Relaxed structures: TiNbGe2Si2

The amount of W in TiNbGe2Si2 was varied, by putting it in place of one Nb atom in cells of 36 and 24 atoms. In each cell the atoms and the lattice relaxed.

TiNbGe2Si2 (C2), relaxed in PBEsol (VASP):
{"group": "C2", "cell": {"a": 4.88, "b": 8.414, "c": 4.977, "beta": 119.17}, "sites": [["Ge", "2a", 0, 0.8423, 0], ["Ge", "2b", 0, 0.5868, 0.5], ["Nb", "2b", 0, 0.2486, 0.5], ["Si", "2a", 0, 0.159, 0], ["Si", "2b", 0, 0.9141, 0.5], ["Ti", "2a", 0, 0.4991, 0]]}

W substituting for Nb in TiNbGe2Si2 (C2), 16.7% W, relaxed in PBEsol (VASP):
36
Lattice="0 8.4056 0 -7.2827 -4.2028 0.0127 4.8401 0 8.681" pbc="T T T"
Ge -7.279 -2.887 0.013
Si -4.857 -1.325 0.009
Ti -7.28 0.003 0.013
Ti -2.428 0.008 0.017
Ge -4.861 1.314 0.023
Ge -2.422 5.525 0.003
Si 0.006 7.082 0.022
Nb -3.643 -2.092 2.178
Ge -1.218 -0.734 2.182
Si -3.659 0.734 2.184
Si 1.21 0.701 2.17
Nb -1.22 2.111 2.175
Ge -3.645 3.469 2.171
Ge 1.21 3.472 2.17
Si -1.204 4.937 2.17
W 1.21 6.32 2.17
Ti -0.007 0.012 4.346
Ge -2.44 1.322 4.35
Ge 2.416 1.316 4.341
Si -4.869 2.879 4.331
Si -0.006 2.878 4.344
Ti -2.434 4.211 4.336
Ti 2.417 4.206 4.34
Ge -0.002 5.517 4.331
Si -2.434 -1.336 4.351
Nb -1.22 -2.09 6.516
Ge 1.205 -0.734 6.515
Si -1.228 0.728 6.525
Si 3.63 0.724 6.511
Nb 1.197 2.113 6.518
Ge -1.228 3.469 6.519
Ge 3.63 3.469 6.511
Si 1.205 4.931 6.51
Nb 3.63 6.313 6.511
Si 2.411 2.867 8.683
Ti -0.016 4.215 8.688

W substituting for Nb in TiNbGe2Si2 (C2), 25% W, relaxed in PBEsol (VASP):
24
Lattice="4.8397 -4.205 4.3288 -4.8397 -4.205 -4.3288 4.8567 4.205 -4.348" pbc="T T T"
W 1.225 -2.087 -6.51
Si 1.225 0.7 -6.51
Ge 0.016 -2.892 -4.352
Si 2.424 -1.325 -4.366
Ti -2.409 -4.183 -4.343
Ti 2.434 -4.212 -4.335
Ge 4.855 -2.89 -4.347
Ge 2.434 1.315 -4.345
Si 4.865 2.88 -4.326
Nb 1.216 -6.298 -2.172
Ge -1.21 -4.939 -2.178
Ge 3.643 -4.939 -2.165
Si 1.216 -3.463 -2.172
Nb -1.202 -2.091 -2.165
Nb 3.634 -2.091 -2.178
Ge 1.216 -0.742 -2.172
Ge 6.064 -0.73 -2.181
Si 3.655 0.732 -2.185
Si 2.425 -5.532 -0.001
Ti -0.001 -4.212 -0.008
Ti 4.842 -4.183 0
Ge 2.416 -2.892 0.008
Si 4.847 -1.327 -0.014
Si 3.617 -3.473 2.171
